Computed properties of Zn4Bi3Sb (P-6m2)

This crystal was derived from Pd4Bi3Sb (P-6m2; itself made from BiPd by substitution) by replacing Pd by Zn.

The geometry is from PBEsol (VASP, 450 eV cutoff) under symmetry constraints. Values from the machine-learned potential MACE-MPA-0 follow a separate relaxation.

Computing times, on virtual CPUs of a shared server
Method | k-points | One run
PBEsol (VASP) | 11×11×4 | 4 min on 1 CPU
r2SCAN (VASP) | 11×11×4 | 8.5 min on 4 CPUs
MACE-MPA-0 | n/a | under 1 s on 1 CPU
One run is the wall time to compute the 8-atom cell from scratch, at fixed geometry with those k-points, plus any analysis of its bands, orbitals and charges, which differs between methods.

A machine-learned potential finds that this structure, once disturbed, distorts and gains at least 15 meV per atom. The density of states is a broadened average over interpolated bands, and can be 20% or more from the value at the Fermi level itself.

{"space_group": "P-6m2 (No. 187)", "abc_angstrom": [4.541, 4.541, 10.466], "angles": [90, 90, 120], "sites": [["Zn", "2i", 0.6667, 0.3333, 0.1272], ["Zn", "2i", 0.6667, 0.3333, 0.3785], ["Sb", "1b", 0, 0, 0.5], ["Bi", "1a", 0, 0, 0], ["Bi", "2h", 0.3333, 0.6667, 0.2492]]}

Method | Formation energy (eV/atom) | Volume per atom (Å³) | Bulk modulus (GPa) | Density of states at E_F (states/eV per atom)
PBEsol | 0.111 | 23.37 | n/a | 0.36
MACE-MPA-0 | 0.095 | 24.69 | 50 | n/a

It has no band gap in PBEsol.

At 0 K, MACE-MPA-0 finds no imaginary vibration in a supercell of 32 atoms. In PBEsol it is unstable against its elements.